Relaxed structures: BaPb3

In BaPb3, a fraction x of the Pb atoms was replaced by Ge. Every composition used one cell of 12 atoms with 9 of these sites, and the atoms and the lattice relaxed.

Ba3Pb7Ge2 (C2/m), relaxed in PBE (VASP):
{"group": "C2/m", "cell": {"a": 12.893, "b": 7.155, "c": 9.636, "beta": 116.88}, "sites": [["Ba", "2a", 0, 0, 0], ["Ba", "4i", 0.2267, 0, 0.6402], ["Ge", "4i", 0.187, 0.5, 0.6723], ["Pb", "2b", 0, 0.5, 0], ["Pb", "4e", 0.25, 0.25, 0], ["Pb", "8j", 0.0065, 0.2773, 0.331]]}

BaPbGe2 (C2/m), unstable to distortion according to a learned potential, relaxed in PBE (VASP):
{"group": "C2/m", "cell": {"a": 11.961, "b": 7.147, "c": 8.955, "beta": 115.24}, "sites": [["Ba", "2a", 0, 0, 0], ["Ba", "4i", 0.1985, 0, 0.644], ["Ge", "4e", 0.25, 0.25, 0], ["Ge", "8j", 0.0175, 0.3157, 0.3312], ["Pb", "2b", 0, 0.5, 0], ["Pb", "4i", 0.2005, 0.5, 0.6795]]}

Ba3Pb2Ge7 (C2/m), unstable to distortion according to a learned potential, relaxed in PBE (VASP):
{"group": "C2/m", "cell": {"a": 11.933, "b": 7.077, "c": 8.838, "beta": 116.61}, "sites": [["Ba", "2a", 0, 0, 0], ["Ba", "4i", 0.1997, 0, 0.6454], ["Ge", "2b", 0, 0.5, 0], ["Ge", "4e", 0.25, 0.25, 0], ["Ge", "8j", 0.0109, 0.315, 0.3016], ["Pb", "4i", 0.1926, 0.5, 0.6673]]}

BaGe3 (R-3m), unstable to distortion according to a learned potential, relaxed in r2SCAN (VASP):
{"group": "R-3m", "cell": {"a": 6.822, "c": 22.667}, "sites": [["Ba", "3a", 0, 0, 0], ["Ba", "6c", 0, 0, 0.211], ["Ge", "9e", 0, 0.5, 0], ["Ge", "18h", 0.0849, 0.5424, 0.2273]]}

BaGe3 (R-3m), unstable to distortion according to a learned potential, relaxed in PBE (VASP):
{"group": "R-3m", "cell": {"a": 6.833, "c": 22.81}, "sites": [["Ba", "3a", 0, 0, 0], ["Ba", "6c", 0, 0, 0.2117], ["Ge", "9e", 0, 0.5, 0], ["Ge", "18h", 0.081, 0.5405, 0.2266]]}
